Relaxed structures: In3GaSe4

Biaxial strain was applied to In3GaSe4 in the (0001) plane. Positive strain is tensile. The atoms and the rest of the lattice relaxed, so that the only stress is the imposed one.

In3GaSe4 (P3m1), +1% biaxial strain in the (0001) plane, relaxed in PBE+D3(BJ) (VASP):
{"group": "P3m1", "cell": {"a": 4.006, "c": 16.484}, "sites": [["Ga", "1a", 0, 0, 0.6658], ["In", "1a", 0, 0, 0.8253], ["In", "1c", "2/3", "1/3", 0.1664], ["In", "1c", "2/3", "1/3", 0.3358], ["Se", "1a", 0, 0, 0.0873], ["Se", "1a", 0, 0, 0.4149], ["Se", "1c", "2/3", "1/3", 0.6003], ["Se", "1c", "2/3", "1/3", 0.9042]]}

In3GaSe4 (P3m1), +2% biaxial strain in the (0001) plane, relaxed in PBE+D3(BJ) (VASP):
{"group": "P3m1", "cell": {"a": 4.045, "c": 16.357}, "sites": [["Ga", "1a", 0, 0, 0.6651], ["In", "1a", 0, 0, 0.826], ["In", "1c", "2/3", "1/3", 0.1656], ["In", "1c", "2/3", "1/3", 0.3365], ["Se", "1a", 0, 0, 0.0874], ["Se", "1a", 0, 0, 0.4148], ["Se", "1c", "2/3", "1/3", 0.6005], ["Se", "1c", "2/3", "1/3", 0.904]]}

In3GaSe4 (P3m1), +2% biaxial strain in the (0001) plane, other dimensions held, relaxed in PBE+D3(BJ) (VASP):
{"group": "P3m1", "cell": {"a": 4.045, "c": 16.59}, "sites": [["Ga", "1a", 0, 0, 0.6661], ["In", "1a", 0, 0, 0.8252], ["In", "1c", "2/3", "1/3", 0.1666], ["In", "1c", "2/3", "1/3", 0.3355], ["Se", "1a", 0, 0, 0.0891], ["Se", "1a", 0, 0, 0.413], ["Se", "1c", "2/3", "1/3", 0.602], ["Se", "1c", "2/3", "1/3", 0.9024]]}
